Relaxed structures: HfAl3

In HfAl3, every Hf atom was replaced by Ti, Zr or Ta. Each began in the structure of HfAl3, and the atoms and the lattice relaxed within its symmetry.

HfAl3 (I4/mmm), relaxed in optB86b-vdW (VASP):
{"group": "I4/mmm", "cell": {"a": 3.986, "c": 17.137}, "sites": [["Al", "4c", 0, 0.5, 0], ["Al", "4d", 0, 0.5, 0.25], ["Al", "4e", 0, 0, 0.3754], ["Hf", "4e", 0, 0, 0.1196]]}

HfAl3 (I4/mmm), relaxed in optB88-vdW (CP2K):
{"group": "I4/mmm", "cell": {"a": 3.999, "c": 17.227}, "sites": [["Al", "4c", 0, 0.5, 0], ["Al", "4d", 0, 0.5, 0.25], ["Al", "4e", 0, 0, 0.3754], ["Hf", "4e", 0, 0, 0.1195]]}

TiAl3 (I4/mmm), relaxed in PBEsol (Quantum ESPRESSO):
{"group": "I4/mmm", "cell": {"a": 3.865, "c": 16.524}, "sites": [["Al", "4c", 0, 0.5, 0], ["Al", "4d", 0, 0.5, 0.25], ["Al", "4e", 0, 0, 0.3752], ["Ti", "4e", 0, 0, 0.1192]]}

TiAl3 (I4/mmm), relaxed in optB86b-vdW (VASP):
{"group": "I4/mmm", "cell": {"a": 3.885, "c": 16.606}, "sites": [["Al", "4c", 0, 0.5, 0], ["Al", "4d", 0, 0.5, 0.25], ["Al", "4e", 0, 0, 0.3752], ["Ti", "4e", 0, 0, 0.1191]]}

TiAl3 (I4/mmm), relaxed in optB88-vdW (CP2K):
{"group": "I4/mmm", "cell": {"a": 3.896, "c": 16.661}, "sites": [["Al", "4c", 0, 0.5, 0], ["Al", "4d", 0, 0.5, 0.25], ["Al", "4e", 0, 0, 0.3752], ["Ti", "4e", 0, 0, 0.1189]]}

ZrAl3 (I4/mmm), relaxed in optB86b-vdW (VASP):
{"group": "I4/mmm", "cell": {"a": 4.004, "c": 17.277}, "sites": [["Al", "4c", 0, 0.5, 0], ["Al", "4d", 0, 0.5, 0.25], ["Al", "4e", 0, 0, 0.375], ["Zr", "4e", 0, 0, 0.1189]]}

ZrAl3 (I4/mmm), relaxed in optB88-vdW (CP2K):
{"group": "I4/mmm", "cell": {"a": 4.019, "c": 17.366}, "sites": [["Al", "4c", 0, 0.5, 0], ["Al", "4d", 0, 0.5, 0.25], ["Al", "4e", 0, 0, 0.375], ["Zr", "4e", 0, 0, 0.1187]]}

TaAl3 (I4/mmm), relaxed in PBEsol (Quantum ESPRESSO):
{"group": "I4/mmm", "cell": {"a": 3.867, "c": 16.679}, "sites": [["Al", "4c", 0, 0.5, 0], ["Al", "4d", 0, 0.5, 0.25], ["Al", "4e", 0, 0, 0.3776], ["Ta", "4e", 0, 0, 0.1239]]}

TaAl3 (I4/mmm), relaxed in optB86b-vdW (VASP):
{"group": "I4/mmm", "cell": {"a": 3.885, "c": 16.775}, "sites": [["Al", "4c", 0, 0.5, 0], ["Al", "4d", 0, 0.5, 0.25], ["Al", "4e", 0, 0, 0.378], ["Ta", "4e", 0, 0, 0.1241]]}

TaAl3 (I4/mmm), relaxed in optB88-vdW (CP2K):
{"group": "I4/mmm", "cell": {"a": 3.896, "c": 16.877}, "sites": [["Al", "4c", 0, 0.5, 0], ["Al", "4d", 0, 0.5, 0.25], ["Al", "4e", 0, 0, 0.3786], ["Ta", "4e", 0, 0, 0.1242]]}

TiAl3 (I4/mmm), held on the lattice of HfAl3, relaxed in PBEsol (Quantum ESPRESSO):
{"group": "I4/mmm", "cell": {"a": 3.968, "c": 17.05}, "sites": [["Al", "4c", 0, 0.5, 0], ["Al", "4d", 0, 0.5, 0.25], ["Al", "4e", 0, 0, 0.3758], ["Ti", "4e", 0, 0, 0.1189]]}

TiAl3 (I4/mmm), held on the lattice of HfAl3, relaxed in optB86b-vdW (VASP):
{"group": "I4/mmm", "cell": {"a": 3.986, "c": 17.137}, "sites": [["Al", "4c", 0, 0.5, 0], ["Al", "4d", 0, 0.5, 0.25], ["Al", "4e", 0, 0, 0.3758], ["Ti", "4e", 0, 0, 0.1188]]}

TiAl3 (I4/mmm), held on the lattice of HfAl3, relaxed in optB88-vdW (CP2K):
{"group": "I4/mmm", "cell": {"a": 4.0, "c": 17.227}, "sites": [["Al", "4c", 0, 0.5, 0], ["Al", "4d", 0, 0.5, 0.25], ["Al", "4e", 0, 0, 0.376], ["Ti", "4e", 0, 0, 0.1185]]}
